Tetragonal FeGaAl from first principles

This crystal was derived from MnGaAl (P42/mmc) by replacing Mn by Fe.

VASP relaxed the cell in r2SCAN, with PBE PAW potentials (Al, Fe, Ga_d), a 500 eV cutoff, Gaussian smearing of 0.1 eV. A copy was also relaxed with PBEsol (GPAW) and the machine-learned potential SevenNet-l3i5.

Computing times, on virtual CPUs of a shared Intel Xeon server
Method | k-points | One run
r2SCAN (VASP) | 9×9×7 | not given
PBEsol (GPAW) | 9×9×7 | 2.4 min on 2 CPUs
r2SCAN+SOC (VASP) | 9×9×7 | not given
LAK (VASP) | 9×9×7 | not given
SevenNet-l3i5 | n/a | under 1 s on 1 CPU
PBEsol+DMFT (w2dynamics) | 10×10×8 | not given
One run is the wall time to compute the 6-atom cell from scratch, at fixed geometry with those k-points, plus any analysis of its bands, orbitals and charges, which differs between methods. DMFT's k-points and times are for primitive cells, which can have fewer atoms, and one run covers its bands and all the iterations of its loop.

r2SCAN tends to overstate a metal's moments. The density of states is a broadened average over interpolated bands, and can be 20% or more from the value at the Fermi level itself. Bulk FeGaAl was computed with parallel spins. At its relaxed geometry under PBEsol, the lower of two antiparallel starts ends about 20 meV per magnetic atom lower, so the moment, gap and stability given are not the ground state's. That test may not hold for r2SCAN, which finds much larger moments.

{"space_group": "P42/mmc (No. 131)", "abc_angstrom": [4.233, 4.233, 5.135], "angles": [90, 90, 90], "sites": [["Al", "2d", 0.5, 0, 0], ["Fe", "2e", 0, 0, 0.25], ["Ga", "2c", 0, 0.5, 0]]}

Property | r2SCAN | PBEsol | SevenNet-l3i5
Formation energy (eV/atom) | −0.174 | −0.265 | −0.328
Spin moment per atom (μB) | 0.50 | 0.27 | n/a
Volume per atom (Å³) | 15.34 | 14.99 | 15.43
Bulk modulus (GPa) | 116 | 123 | 119
Density of states at E_F (states/eV per atom) | 0.32 | 0.72 | n/a
Shear modulus (GPa) | 70 | 67 | 60
Debye temperature from elasticity (K) | 475 | 464 | 442

It has no band gap in r2SCAN, and the states at the Fermi level are mainly Fe d. Dynamical mean-field theory (PBEsol+DMFT in w2dynamics; U = 6.6 eV and J = 0.82 eV on Fe d) describes the paramagnet at 600 K. Such results depend on U and J. The paramagnet is a metal whose quasiparticles are damped, so its mass enhancement is rough. It has a mass enhancement of 2.1 and unscreened d moments of up to 0.7 μB.

At 0 K, SevenNet-l3i5 finds no imaginary vibration in a supercell of 48 atoms.